Relaxed structures: MnFe3PdNi3

In MnFe3PdNi3, every Mn atom was replaced by Cr or Co. Each began in the structure of MnFe3PdNi3, and the atoms and the lattice relaxed within its symmetry.

MnFe3PdNi3 (Imm2), spin-polarized, relaxed in PBEsol (GPAW):
{"group": "Imm2", "cell": {"a": 3.58, "b": 3.583, "c": 14.42}, "sites": [["Fe", "2b", 0, 0.5, 0.0042], ["Fe", "2b", 0, 0.5, 0.2449], ["Fe", "2b", 0, 0.5, 0.5054], ["Mn", "2b", 0, 0.5, 0.7454], ["Ni", "2a", 0, 0, 0.1241], ["Ni", "2a", 0, 0, 0.3761], ["Ni", "2a", 0, 0, 0.6242], ["Pd", "2a", 0, 0, 0.8755]]}

MnFe3PdNi3 (Imm2), spin-polarized, relaxed in r2SCAN (VASP):
{"group": "Imm2", "cell": {"a": 3.706, "b": 3.706, "c": 14.151}, "sites": [["Fe", "2a", 0, 0, 0.4937], ["Fe", "2a", 0, 0, 0.756], ["Fe", "2a", 0, 0, 0.996], ["Mn", "2a", 0, 0, 0.2552], ["Ni", "2b", 0, 0.5, 0.1244], ["Ni", "2b", 0, 0.5, 0.3754], ["Ni", "2b", 0, 0.5, 0.8749], ["Pd", "2b", 0, 0.5, 0.6244]]}

CoFe3PdNi3 (Imm2), spin-polarized, relaxed in r2SCAN (VASP):
{"group": "Imm2", "cell": {"a": 3.582, "b": 3.587, "c": 14.536}, "sites": [["Co", "2b", 0, 0.5, 0.7455], ["Fe", "2b", 0, 0.5, 0.0053], ["Fe", "2b", 0, 0.5, 0.2445], ["Fe", "2b", 0, 0.5, 0.5046], ["Ni", "2a", 0, 0, 0.1254], ["Ni", "2a", 0, 0, 0.3745], ["Ni", "2a", 0, 0, 0.6257], ["Pd", "2a", 0, 0, 0.8745]]}
